Relaxed structures: Si5Ge4Sn

The amount of Sb in Si5Ge4Sn was varied, by putting it in place of one Sn atom in cells of 60 and 40 atoms. In each cell the atoms and the lattice relaxed.

Si5Ge4Sn (C2), relaxed in PBEsol:
{"group": "C2", "cell": {"a": 12.555, "b": 5.633, "c": 8.893, "beta": 134.9}, "sites": [["Ge", "4c", 0.1014, 0.5779, 0.3912], ["Ge", "4c", 0.1937, 0.8497, 0.2887], ["Si", "2a", 0, 0.109, 0], ["Si", "4c", 0.1038, 0.3465, 0.9094], ["Si", "4c", 0.2119, 0.1165, 0.8228], ["Sn", "2b", 0, 0.8596, 0.5]]}

Sb substituting for Sn in Si5Ge4Sn (C2), 16.7% Sb, relaxed in r2SCAN (doubtful: the k-mesh, or the interpolation on it, may be too coarse):
{"group": "C2", "cell": {"a": 12.66, "b": 16.929, "c": 12.515, "beta": 90.29}, "sites": [["Ge", "4c", 0.0537, 0.557, 0.8438], ["Ge", "4c", 0.0543, 0.8905, 0.8439], ["Ge", "4c", 0.0546, 0.057, 0.3437], ["Ge", "4c", 0.0547, 0.224, 0.8446], ["Ge", "4c", 0.0552, 0.7237, 0.3439], ["Ge", "4c", 0.0556, 0.3926, 0.3411], ["Ge", "4c", 0.1049, 0.1333, 0.7006], ["Ge", "4c", 0.1051, 0.7999, 0.6999], ["Ge", "4c", 0.1056, 0.9665, 0.1997], ["Ge", "4c", 0.106, 0.2987, 0.2], ["Ge", "4c", 0.106, 0.6332, 0.2002], ["Ge", "4c", 0.1077, 0.4669, 0.6998], ["Sb", "2b", 0, 0.2973, 0.5], ["Si", "4c", 0.161, 0.878, 0.5501], ["Si", "4c", 0.1611, 0.7112, 0.05], ["Si", "4c", 0.1613, 0.3785, 0.0513], ["Si", "4c", 0.1615, 0.0447, 0.0502], ["Si", "4c", 0.1619, 0.5456, 0.55], ["Si", "4c", 0.1634, 0.2108, 0.5507], ["Si", "4c", 0.2039, 0.1344, 0.398], ["Si", "4c", 0.2041, 0.9677, 0.8984], ["Si", "4c", 0.2042, 0.6338, 0.8988], ["Si", "4c", 0.2044, 0.8018, 0.3986], ["Si", "4c", 0.2047, 0.3008, 0.9001], ["Si", "4c", 0.2059, 0.4679, 0.4003], ["Si", "4c", 0.2492, 0.7138, 0.7501], ["Si", "4c", 0.2495, 0.8804, 0.2489], ["Si", "4c", 0.2498, 0.5474, 0.2505], ["Sn", "2a", 0, 0.1298, 0], ["Sn", "2a", 0, 0.4632, 0], ["Sn", "2a", 0, 0.7968, 0], ["Sn", "2b", 0, 0.6303, 0.5], ["Sn", "2b", 0, 0.9636, 0.5]]}

Sb substituting for Sn in Si5Ge4Sn (C2), 16.7% Sb, relaxed in PBEsol (doubtful: the k-mesh, or the interpolation on it, may be too coarse):
{"group": "C2", "cell": {"a": 12.641, "b": 16.899, "c": 12.497, "beta": 90.21}, "sites": [["Ge", "4c", 0.0538, 0.5571, 0.844], ["Ge", "4c", 0.0544, 0.8907, 0.8441], ["Ge", "4c", 0.0548, 0.0572, 0.3437], ["Ge", "4c", 0.0549, 0.2241, 0.8449], ["Ge", "4c", 0.0554, 0.724, 0.344], ["Ge", "4c", 0.0556, 0.393, 0.3409], ["Ge", "4c", 0.1051, 0.1331, 0.7008], ["Ge", "4c", 0.1052, 0.7998, 0.7001], ["Ge", "4c", 0.1057, 0.9664, 0.2], ["Ge", "4c", 0.106, 0.2985, 0.2003], ["Ge", "4c", 0.1061, 0.6331, 0.2005], ["Ge", "4c", 0.1079, 0.4669, 0.6999], ["Sb", "2b", 0, 0.2973, 0.5], ["Si", "4c", 0.1611, 0.8779, 0.5502], ["Si", "4c", 0.1613, 0.711, 0.0501], ["Si", "4c", 0.1614, 0.3783, 0.0515], ["Si", "4c", 0.1617, 0.0445, 0.0502], ["Si", "4c", 0.1621, 0.5457, 0.55], ["Si", "4c", 0.1637, 0.2107, 0.5509], ["Si", "4c", 0.2041, 0.1346, 0.3981], ["Si", "4c", 0.2044, 0.9678, 0.8984], ["Si", "4c", 0.2045, 0.6338, 0.8988], ["Si", "4c", 0.2047, 0.802, 0.3987], ["Si", "4c", 0.205, 0.3009, 0.9003], ["Si", "4c", 0.2062, 0.468, 0.4005], ["Si", "4c", 0.2492, 0.7136, 0.7501], ["Si", "4c", 0.2494, 0.8802, 0.2488], ["Si", "4c", 0.2496, 0.5472, 0.2506], ["Sn", "2a", 0, 0.1294, 0], ["Sn", "2a", 0, 0.4629, 0], ["Sn", "2a", 0, 0.7964, 0], ["Sn", "2b", 0, 0.6302, 0.5], ["Sn", "2b", 0, 0.9635, 0.5]]}

Sb substituting for Sn in Si5Ge4Sn (C2), 25% Sb, relaxed in r2SCAN (doubtful: the k-mesh, or the interpolation on it, may be too coarse):
{"group": "C2", "cell": {"a": 17.795, "b": 11.264, "c": 12.554, "beta": 134.71}, "sites": [["Ge", "4c", 0.0546, 0.2102, 0.3987], ["Ge", "4c", 0.0546, 0.4607, 0.8987], ["Ge", "4c", 0.0546, 0.7113, 0.3993], ["Ge", "4c", 0.0552, 0.9633, 0.8961], ["Ge", "4c", 0.1045, 0.5753, 0.3052], ["Ge", "4c", 0.1052, 0.3247, 0.8055], ["Ge", "4c", 0.1063, 0.8231, 0.806], ["Ge", "4c", 0.1073, 0.075, 0.3074], ["Sb", "2a", 0, 0.8206, 0], ["Si", "4c", 0.1609, 0.4415, 0.7111], ["Si", "4c", 0.1614, 0.1926, 0.2117], ["Si", "4c", 0.1614, 0.9429, 0.712], ["Si", "4c", 0.1635, 0.691, 0.2147], ["Si", "4c", 0.2042, 0.5765, 0.1025], ["Si", "4c", 0.2042, 0.3275, 0.6025], ["Si", "4c", 0.2044, 0.8266, 0.6041], ["Si", "4c", 0.2055, 0.0761, 0.1058], ["Si", "4c", 0.2488, 0.1952, 0.9988], ["Si", "4c", 0.2495, 0.4462, 0.4982], ["Sn", "2a", 0, 0.3202, 0], ["Sn", "2b", 0, 0.0699, 0.5], ["Sn", "2b", 0, 0.5699, 0.5]]}

Sb substituting for Sn in Si5Ge4Sn (C2), 25% Sb, relaxed in PBEsol (doubtful: the k-mesh, or the interpolation on it, may be too coarse):
{"group": "C2", "cell": {"a": 17.773, "b": 11.244, "c": 12.544, "beta": 134.79}, "sites": [["Ge", "4c", 0.0546, 0.7116, 0.3995], ["Ge", "4c", 0.0547, 0.4608, 0.8989], ["Ge", "4c", 0.0549, 0.2103, 0.3991], ["Ge", "4c", 0.0554, 0.9635, 0.8961], ["Ge", "4c", 0.1044, 0.5754, 0.3054], ["Ge", "4c", 0.1052, 0.3247, 0.8055], ["Ge", "4c", 0.1068, 0.823, 0.8065], ["Ge", "4c", 0.1076, 0.075, 0.3078], ["Sb", "2a", 0, 0.8208, 0], ["Si", "4c", 0.161, 0.4411, 0.7113], ["Si", "4c", 0.1615, 0.1923, 0.2119], ["Si", "4c", 0.1617, 0.9427, 0.7123], ["Si", "4c", 0.1634, 0.6909, 0.2147], ["Si", "4c", 0.2044, 0.5769, 0.1027], ["Si", "4c", 0.2047, 0.3279, 0.6029], ["Si", "4c", 0.2047, 0.8269, 0.6046], ["Si", "4c", 0.2058, 0.0763, 0.1063], ["Si", "4c", 0.2485, 0.1947, 0.9986], ["Si", "4c", 0.2494, 0.4459, 0.498], ["Sn", "2a", 0, 0.3199, 0], ["Sn", "2b", 0, 0.0696, 0.5], ["Sn", "2b", 0, 0.5696, 0.5]]}
